SnPt2S6 (C2/m)

The starting structure is that of PtS2 (P-3m1), with 1/3 of the Pt replaced by Sn in one ordered arrangement.

Method
r2SCAN+D3(BJ): meta-GGA DFT (VASP), gave the structure
HSE06@PBE: hybrid DFT (GPAW), at the r2SCAN+D3(BJ) geometry
rev-vdW-DF2: plane-wave DFT (VASP), relaxed for itself

Computing times, on virtual CPUs of a shared Intel Xeon server
Method | k-points | One run
r2SCAN+D3(BJ) (VASP) | 8×8×3 | not given
r2SCAN+D3(BJ) (GPAW) | 8×8×3 | 8.6 min on 8 CPUs
rev-vdW-DF2 (VASP) | 8×8×3 | not given
r2SCAN+rVV10 (VASP) | 8×8×3 | not given
HSE06@PBE (GPAW) | 4×4×2 | 7.6 min on 2 CPUs
One run is the wall time to compute the 9-atom cell from scratch, at fixed geometry with those k-points, plus any analysis of its bands, orbitals and charges, which differs between methods.

Spin-orbit coupling is left out of the properties listed below, though the crystal holds Pt. The formation energy's elemental references include the S8 molecule.

Structure
The crystal is monoclinic (C2/m). Its primitive cell in extended XYZ format, in Å:
9
Lattice="6.3773 -1.7891 -0.056 6.3773 1.7891 -0.056 -2.0226 0 8.2181" pbc="T T T"
S 3.594 0 3.678
S 7.138 0 4.428
S 8.718 0 0.954
S 11.865 0 1.445
S -1.133 0 6.661
S 2.014 0 7.153
Sn -1.011 0 4.109
Pt 6.826 0 6.794
Pt 3.906 0 1.312

Properties
Band gap (eV): r2SCAN+D3(BJ) gives 1.31, HSE06@PBE gives 1.82, rev-vdW-DF2 gives 0.95
Formation energy (eV/atom): r2SCAN+D3(BJ) gives −0.539, rev-vdW-DF2 gives −0.499
Volume per atom (Å³): r2SCAN+D3(BJ) gives 20.79, rev-vdW-DF2 gives 20.81

In r2SCAN+D3(BJ) the gap is indirect; the valence edge is mainly S p; the conduction edge is mainly Pt d and S p. The machine-learned potential PET-OMAD-S+D3(BJ) disagrees on the volume per atom, giving 18.39 Å³.

Stability
At 0 K, the machine-learned potential PET-OMAD-S+D3(BJ) finds no imaginary vibration in a supercell of 72 atoms.